Computed properties of Sc5AlSb6 (R3)

This crystal was derived from In5AlN6 (R3; itself made from InN by substitution) by replacing N by Sb, then replacing In by Sc.

Structure relaxed by r2SCAN in our DFT code. Relaxed separately: PBEsol (our DFT code) and the machine-learned potential MACE-MPA-0.

Computing times, on virtual CPUs of a shared Intel Xeon server
Method | k-points | One run
r2SCAN (our DFT code) | 5×5×5 | 3.6 min on 2 CPUs
r2SCAN (VASP) | 5×5×5 | not given
PBEsol (our DFT code) | 5×5×5 | 3.9 min on 1 CPU
HSE06 (our DFT code) | 3×3×3 | 4.8 min on 2 CPUs
MACE-MPA-0 | n/a | 1.6 s on 1 CPU
One run is the wall time to compute the 12-atom cell from scratch, at fixed geometry with those k-points, plus any analysis of its bands, orbitals and charges, which differs between methods.

The cell's proportions changed by 37% as it relaxed. The density of states is a broadened average over interpolated bands, and can be 20% or more from the value at the Fermi level itself.

Trigonal, R3 (No. 146, hexagonal axes), with a = 8.502 Å, c = 17.844 Å
Sb 3a (0, 0, 0.3131), 9b (0.3582, 0.3325, 0.1418), 3a (0, 0, 0.9910), 3a (0, 0, 0.6382)
Al 3a (0, 0, 0.8414)
Sc 3a (0, 0, 0.1513), 9b (0.0038, 0.6654, 0.3076), 3a (0, 0, 0.4769)

Method | Formation energy (eV/atom) | Volume per atom (Å³) | Bulk modulus (GPa) | Density of states within 0.4 eV of E_F (states/eV per atom)
r2SCAN | −0.734 | 31.03 | n/a | 0.27
PBEsol | −0.547 | 29.98 | n/a | 0.31
MACE-MPA-0 | −0.555 | 31.58 | 51 | n/a

It has no band gap in r2SCAN, and the states at the Fermi level are mainly Sc d.

At 0 K, MACE-MPA-0 finds no imaginary vibration at the zone centre.